Magnetic moments of Ta2Ni3P4 (Cmce)

The starting structure is that of Zr2Ni3Si4 (Cmce), with Si replaced by P, and Zr replaced by Ta.

VASP relaxed the atoms and the lattice in PBE, with PBE PAW potentials (P, Ni_pv, Ta_pv), a 520 eV cutoff, Gaussian smearing of 0.1 eV and 6×6×4 k-points along the computed cell's own vectors. The spins are collinear and spin–orbit coupling is left out, so no moment has an orbital part. An atom's moment is the part within a sphere round it, so the atoms' moments needn't add up to the cell's.

Computing times, on virtual CPUs of a shared Intel Xeon server
Method | k-points | Work | Runs | Total CPU time
PBE (VASP) | 6×6×4 | 1 cell of 18 atoms, relaxed | 6 | 6.4 h
A total includes any relaxation, mostly from another method's geometry, and further runs for band edges, spin states, other properties or references, whose cells and meshes can differ.

A machine-learned potential finds that the relaxed structure, once disturbed, distorts and gains about 54 meV per atom or more. The PBE formation energy is against the pure elements, each relaxed by the same method, and has no fitted corrections. In a test on known compounds, such values lay typically 0.05 eV per atom from measured enthalpies, and over 0.18 in one case of ten. It doesn't show whether the crystal is stable against other compounds.

Property | Method and value
Net spin moment of the 18-atom cell | PBE gives 0.00 μB
Formation energy | PBE gives −0.406 eV/atom
Volume | PBE gives 12.97 Å³ per atom

In PBE the state given has no atom with a moment of 0.1 μB or more, and no gap or one of under 0.1 eV. Its spins started with sizes of 1.5 μB on Ni. The crystal was first relaxed from a start with parallel spins, and two other patterns of signs were then tried at that geometry. Both ended with much the same moments as the first. An order that wasn't tried may lie lower. The relaxation kept the symmetry of the atoms and their starting spins. Any distortions of under 0.02 Å were then averaged out.

The crystal is orthorhombic (Cmce). Its 18-atom cell in POSCAR format:
Ta2Ni3P4
1.0
2.4524 -7.3491 0
2.4524 7.3491 0
0 0 6.4764
P Ni Ta
8 6 4
Direct
0.8037 0.6963 0.25
0.6963 0.8037 0.75
0.1963 0.3037 0.75
0.3037 0.1963 0.25
0.1868 0.8132 0.9497
0.8132 0.1868 0.0503
0.3132 0.6868 0.4497
0.6868 0.3132 0.5503
0 0 0
0.5 0.5 0.5
0.9682 0.5318 0.25
0.5318 0.9682 0.75
0.0318 0.4682 0.75
0.4682 0.0318 0.25
0.1103 0.8897 0.5784
0.8897 0.1103 0.4216
0.3897 0.6103 0.0784
0.6103 0.3897 0.9216

Spin moments in μB, in the same order of atoms:
PBE: 0.00 0.00 0.00 0.00 0.00 0.00 0.00 0.00 0.00 0.00 0.00 0.00 0.00 0.00 0.00 0.00 0.00 0.00